Relaxed structures: CdZn2Te3

In CdZn2Te3, every Te atom was replaced by O, S or Se. Each began in the structure of CdZn2Te3, and the atoms and the lattice relaxed within its symmetry.

CdZn2Te3 (P3m1), relaxed in PBE (VASP):
{"group": "P3m1", "cell": {"a": 4.469, "c": 11.012}, "sites": [["Cd", "1a", 0, 0, 0.8297], ["Te", "1a", 0, 0, 0.5708], ["Te", "1b", "1/3", "2/3", 0.2505], ["Te", "1c", "2/3", "1/3", 0.9313], ["Zn", "1b", "1/3", "2/3", 0.4938], ["Zn", "1c", "2/3", "1/3", 0.174]]}

CdZn2Te3 (P3m1), relaxed in r2SCAN+D3(BJ) (GPAW):
{"group": "P3m1", "cell": {"a": 4.377, "c": 10.812}, "sites": [["Cd", "1a", 0, 0, 0.8288], ["Te", "1a", 0, 0, 0.5703], ["Te", "1b", "1/3", "2/3", 0.2506], ["Te", "1c", "2/3", "1/3", 0.9323], ["Zn", "1b", "1/3", "2/3", 0.4935], ["Zn", "1c", "2/3", "1/3", 0.1745]]}

CdZn2Te3 (P3m1), relaxed in PBE+D3 (CP2K):
{"group": "P3m1", "cell": {"a": 4.422, "c": 10.923}, "sites": [["Cd", "1a", 0, 0, 0.829], ["Te", "1a", 0, 0, 0.5714], ["Te", "1b", "1/3", "2/3", 0.2507], ["Te", "1c", "2/3", "1/3", 0.9311], ["Zn", "1b", "1/3", "2/3", 0.4947], ["Zn", "1c", "2/3", "1/3", 0.1731]]}

CdZn2O3 (P3m1), relaxed in PBE (VASP):
{"group": "P3m1", "cell": {"a": 3.368, "c": 8.444}, "sites": [["Cd", "1a", 0, 0, 0.8266], ["O", "1a", 0, 0, 0.5625], ["O", "1b", "1/3", "2/3", 0.2519], ["O", "1c", "2/3", "1/3", 0.9441], ["Zn", "1b", "1/3", "2/3", 0.4877], ["Zn", "1c", "2/3", "1/3", 0.1772]]}

CdZn2S3 (P3m1), relaxed in PBE (VASP):
{"group": "P3m1", "cell": {"a": 3.955, "c": 9.789}, "sites": [["Cd", "1a", 0, 0, 0.8287], ["S", "1a", 0, 0, 0.5678], ["S", "1b", "1/3", "2/3", 0.2508], ["S", "1c", "2/3", "1/3", 0.9358], ["Zn", "1b", "1/3", "2/3", 0.4915], ["Zn", "1c", "2/3", "1/3", 0.1755]]}

CdZn2Se3 (P3m1), relaxed in PBE (VASP):
{"group": "P3m1", "cell": {"a": 4.159, "c": 10.27}, "sites": [["Cd", "1a", 0, 0, 0.8291], ["Se", "1a", 0, 0, 0.5689], ["Se", "1b", "1/3", "2/3", 0.2506], ["Se", "1c", "2/3", "1/3", 0.9339], ["Zn", "1b", "1/3", "2/3", 0.4925], ["Zn", "1c", "2/3", "1/3", 0.175]]}

CdZn2Se3 (P3m1), relaxed in r2SCAN+D3(BJ) (GPAW):
{"group": "P3m1", "cell": {"a": 4.071, "c": 10.093}, "sites": [["Cd", "1a", 0, 0, 0.8279], ["Se", "1a", 0, 0, 0.5682], ["Se", "1b", "1/3", "2/3", 0.2508], ["Se", "1c", "2/3", "1/3", 0.9353], ["Zn", "1b", "1/3", "2/3", 0.492], ["Zn", "1c", "2/3", "1/3", 0.1757]]}

CdZn2Se3 (P3m1), relaxed in PBE+D3 (CP2K):
{"group": "P3m1", "cell": {"a": 4.105, "c": 10.173}, "sites": [["Cd", "1a", 0, 0, 0.8283], ["Se", "1a", 0, 0, 0.5687], ["Se", "1b", "1/3", "2/3", 0.2503], ["Se", "1c", "2/3", "1/3", 0.9351], ["Zn", "1b", "1/3", "2/3", 0.491], ["Zn", "1c", "2/3", "1/3", 0.1765]]}
